Relaxed structures: Fe6Co

One point defect at a time was put into Fe6Co: Fe vacancy (next to 3 Co and 5 Fe); Fe vacancy (next to 8 Fe); C interstitial. The perfect cell has 28 atoms. Its lattice was held, and the atoms relaxed.

A neutral Fe vacancy (next to 3 Co and 5 Fe) in Fe6Co (R-3m), 28-atom cell, spin-polarized, relaxed in PBEsol:
{"group": "R3m", "cell": {"a": 7.912, "c": 16.975}, "sites": [["Co", "3a", 0, 0, 0.9997], ["Co", "9b", 0.1672, 0.3345, 0.334], ["Fe", "3a", 0, 0, 0.1419], ["Fe", "3a", 0, 0, 0.2866], ["Fe", "3a", 0, 0, 0.4299], ["Fe", "3a", 0, 0, 0.5755], ["Fe", "3a", 0, 0, 0.8548], ["Fe", "9b", 0, 0.5, 0.2858], ["Fe", "9b", 0.0001, 0.5, 0.858], ["Fe", "9b", 0.0005, 0.5002, 0.7143], ["Fe", "9b", 0.0016, 0.5008, 0.5702], ["Fe", "9b", 0.0026, 0.5013, 0.1427], ["Fe", "9b", 0.011, 0.5055, 0.4276]]}

A neutral Fe vacancy (next to 8 Fe) in Fe6Co (R-3m), 28-atom cell, spin-polarized, relaxed in PBEsol:
{"group": "R3m", "cell": {"a": 7.912, "c": 16.975}, "sites": [["Co", "3a", 0, 0, 0.4995], ["Co", "9b", 0.003, 0.5015, 0.5006], ["Fe", "3a", 0, 0, 0.2088], ["Fe", "3a", 0, 0, 0.3575], ["Fe", "3a", 0, 0, 0.6431], ["Fe", "3a", 0, 0, 0.786], ["Fe", "3a", 0, 0, 0.9333], ["Fe", "9b", 0.0001, 0.5001, 0.0713], ["Fe", "9b", 0.0002, 0.5001, 0.9285], ["Fe", "9b", 0.0096, 0.5048, 0.7842], ["Fe", "9b", 0.1667, 0.3334, 0.5481], ["Fe", "9b", 0.1686, 0.3372, 0.9751], ["Fe", "9b", 0.1714, 0.3429, 0.6924]]}

A neutral C interstitial in Fe6Co (R-3m), 28-atom cell, spin-polarized, relaxed in PBEsol:
29
Lattice="0 4.5683 5.6582 -3.9562 -2.2841 5.6582 3.9562 -2.2841 5.6582" pbc="T T T"
Fe -0.002 0.022 2.445
Fe -1.975 -1.124 4.042
Fe 1.995 -1.113 4.056
Fe -0.238 2.166 4.242
Fe 0.006 -0.028 4.882
Co -0.017 -2.274 5.681
Co 3.949 -2.255 5.691
Co 1.983 1.151 5.691
Fe -1.971 -1.13 6.461
Fe 1.994 -1.114 6.474
Fe 0.033 2.323 6.514
Fe 0.045 -0.007 7.272
Fe -1.737 1.301 7.898
Fe -0.019 -2.276 8.093
Fe 1.979 1.159 8.103
Fe 1.928 -1.151 8.88
Fe -1.993 -1.094 8.909
C -2.967 0.591 8.899
Fe 0.049 2.332 8.94
Fe 0 0.023 9.7
Fe -0.003 -2.266 10.522
Fe -2.005 1.146 10.503
Fe 1.94 1.19 10.541
Co 1.935 -1.147 11.291
Fe -0.003 0.03 12.119
Fe 1.978 1.214 12.93
Fe 0.019 -2.253 12.976
Fe -1.973 1.165 12.956
Fe 0.017 -0.007 14.567
